Relaxed structures: YSc2GaN4

In YSc2GaN4, every Sc atom was replaced by Al or In. Each began in the structure of YSc2GaN4, and the atoms and the lattice relaxed within its symmetry.

YAl2GaN4 (I4/mmm), unstable to distortion according to a learned potential, relaxed in PBEsol (Quantum ESPRESSO):
{"group": "I4/mmm", "cell": {"a": 4.505, "c": 8.283}, "sites": [["Al", "4d", 0, 0.5, 0.25], ["Ga", "2b", 0, 0, 0.5], ["N", "4c", 0, 0.5, 0], ["N", "4e", 0, 0, 0.2681], ["Y", "2a", 0, 0, 0]]}

YIn2GaN4 (I4/mmm), unstable to distortion according to a learned potential, relaxed in PBEsol (Quantum ESPRESSO):
{"group": "I4/mmm", "cell": {"a": 4.723, "c": 8.841}, "sites": [["Ga", "2b", 0, 0, 0.5], ["In", "4d", 0, 0.5, 0.25], ["N", "4c", 0, 0.5, 0], ["N", "4e", 0, 0, 0.2717], ["Y", "2a", 0, 0, 0]]}

YIn2GaN4 (I4/mmm), held on the lattice of YSc2GaN4, relaxed in PBEsol (Quantum ESPRESSO):
{"group": "I4/mmm", "cell": {"a": 4.6, "c": 8.827}, "sites": [["Ga", "2b", 0, 0, 0.5], ["In", "4d", 0, 0.5, 0.25], ["N", "4c", 0, 0.5, 0], ["N", "4e", 0, 0, 0.2713], ["Y", "2a", 0, 0, 0]]}
